SnZn2Se2Te (P-3m1)

This crystal was derived from SnGe2Se2Te (P-3m1; itself made from GeSe by substitution) by replacing Ge by Zn.

Method
The geometry is from PBEsol (VASP, 500 eV cutoff) under symmetry constraints. Values from the machine-learned potential SevenNet-l3i5 follow a separate relaxation.

Computing times, on virtual CPUs of a shared server
Method | k-points | One run
PBEsol (VASP) | 11×11×4 | 1.9 min on 1 CPU
SevenNet-l3i5 | n/a | under 1 s on 1 CPU
One run is the wall time to compute the 6-atom cell from scratch, at fixed geometry with those k-points, plus any analysis of its bands, orbitals and charges, which differs between methods.

A machine-learned potential finds that this structure, once disturbed, distorts and gains at least 148 meV per atom. The density of states is a broadened average over interpolated bands, and can be 20% or more from the value at the Fermi level itself.

Structure
The crystal is trigonal (P-3m1). Its primitive cell in JSON:
{"lattice_angstrom": [[3.9865, 0.0, 0.0], [-1.9933, 3.4524, 0.0], [0.0, 0.0, 9.6881]], "species": ["Zn", "Zn", "Se", "Se", "Sn", "Te"], "fractional": [[0.3333, 0.6667, 0.8324], [0.6667, 0.3333, 0.1676], [0.6667, 0.3333, 0.6873], [0.3333, 0.6667, 0.3127], [0.0, 0.0, 0.5], [0.0, 0.0, 0.0]]}

Properties
Property | PBEsol | SevenNet-l3i5
Formation energy (eV/atom) | −0.340 | −0.322
Volume per atom (Å³) | 22.22 | 23.42
Bulk modulus (GPa) | n/a | 54
Density of states at E_F (states/eV per atom) | 0.15 | n/a

It has no band gap in PBEsol.

Stability
At 0 K, SevenNet-l3i5 finds it unstable, with imaginary vibration at the zone centre (down to 71i cm⁻¹).